Relaxed structures: FePt

In FePt, one Fe atom in 16 was replaced by Ni or Cu. All runs used one cell of 32 atoms, in which the atoms and the lattice relaxed.

Ni substituting for Fe in FePt (P4/mmm), 1 in 16, spin-polarized, relaxed in PBEsol:
{"group": "I4/mmm", "cell": {"a": 7.609, "c": 14.814}, "sites": [["Fe", "2b", 0, 0, 0.5], ["Fe", "4c", 0, 0.5, 0], ["Fe", "4d", 0, 0.5, 0.25], ["Fe", "4e", 0, 0, 0.2503], ["Fe", "8f", 0.25, 0.25, 0.25], ["Fe", "8h", 0.25, 0.25, 0], ["Ni", "2a", 0, 0, 0], ["Pt", "16n", 0, 0.2494, 0.1246], ["Pt", "16n", 0, 0.2497, 0.3751]]}

Ni substituting for Fe in FePt (P4/mmm), 1 in 16, spin-polarized, relaxed in r2SCAN:
{"group": "I4/mmm", "cell": {"a": 7.725, "c": 14.876}, "sites": [["Fe", "2b", 0, 0, 0.5], ["Fe", "4c", 0, 0.5, 0], ["Fe", "4d", 0, 0.5, 0.25], ["Fe", "4e", 0, 0, 0.2507], ["Fe", "8f", 0.25, 0.25, 0.25], ["Fe", "8h", 0.2484, 0.2484, 0], ["Ni", "2a", 0, 0, 0], ["Pt", "16n", 0, 0.2487, 0.124], ["Pt", "16n", 0, 0.2499, 0.3753]]}

Cu substituting for Fe in FePt (P4/mmm), 1 in 16, spin-polarized, relaxed in PBEsol:
{"group": "I4/mmm", "cell": {"a": 7.625, "c": 14.789}, "sites": [["Cu", "2a", 0, 0, 0], ["Fe", "2b", 0, 0, 0.5], ["Fe", "4c", 0, 0.5, 0], ["Fe", "4d", 0, 0.5, 0.25], ["Fe", "4e", 0, 0, 0.2493], ["Fe", "8f", 0.25, 0.25, 0.25], ["Fe", "8h", 0.2474, 0.2474, 0.5], ["Pt", "16n", 0, 0.2494, 0.3748], ["Pt", "16n", 0, 0.2505, 0.1248]]}

Cu substituting for Fe in FePt (P4/mmm), 1 in 16, spin-polarized, relaxed in r2SCAN:
{"group": "I4/mmm", "cell": {"a": 7.746, "c": 14.83}, "sites": [["Cu", "2a", 0, 0, 0], ["Fe", "2b", 0, 0, 0.5], ["Fe", "4c", 0, 0.5, 0], ["Fe", "4d", 0, 0.5, 0.25], ["Fe", "4e", 0, 0, 0.2494], ["Fe", "8f", 0.25, 0.25, 0.25], ["Fe", "8h", 0.249, 0.249, 0.5], ["Pt", "16n", 0, 0.2496, 0.3749], ["Pt", "16n", 0, 0.2499, 0.1242]]}
